VW2AlN4 (P3m1)

VW2AlN4 was derived from VW2MoN4 (P3m1; itself made from MoN by substitution) by rearranging the Mo and W atoms into a pattern of space group P3m1, then replacing Mo by Al.

The geometry is from PBE (VASP, 520 eV cutoff) under symmetry constraints. Values from the machine-learned potential MACE-MPA-0 follow a separate relaxation.

Computing times, on virtual CPUs of a shared server
Method | k-points | One run
PBE (VASP) | 14×14×3 | 90 s on 1 CPU
LAK (VASP) | 14×14×3 | 5 min on 1 CPU
MACE-MPA-0 | n/a | under 1 s on 1 CPU
One run is the wall time to compute the 8-atom cell from scratch, at fixed geometry with those k-points, plus any analysis of its bands, orbitals and charges, which differs between methods.

A machine-learned potential finds that this structure, once disturbed, distorts and gains at least 98 meV per atom. The density of states is a broadened average over interpolated bands, and can be 20% or more from the value at the Fermi level itself.

Property | PBE | MACE-MPA-0
Formation energy (eV/atom) | −0.530 | −0.549
Volume per atom (Å³) | 9.62 | 9.51
Bulk modulus (GPa) | n/a | 351
Density of states at E_F (states/eV per atom) | 0.34 | n/a

It has no band gap in PBE, and the states at the Fermi level are mainly V d and W d.

At 0 K, MACE-MPA-0 finds no imaginary vibration in a supercell of 32 atoms.

The crystal is trigonal (P3m1). Its primitive cell in POSCAR format:
VW2AlN4
1.0
1.4165 -2.4535 0
1.4165 2.4535 0
0 0 11.0679
N V Al W
4 1 1 2
Direct
0.3333 0.6667 0.3611
0.6667 0.3333 0.6344
0.6667 0.3333 0.8836
0.3333 0.6667 0.1278
0 0 0.0077
0 0 0.2416
0 0 0.4935
0 0 0.7593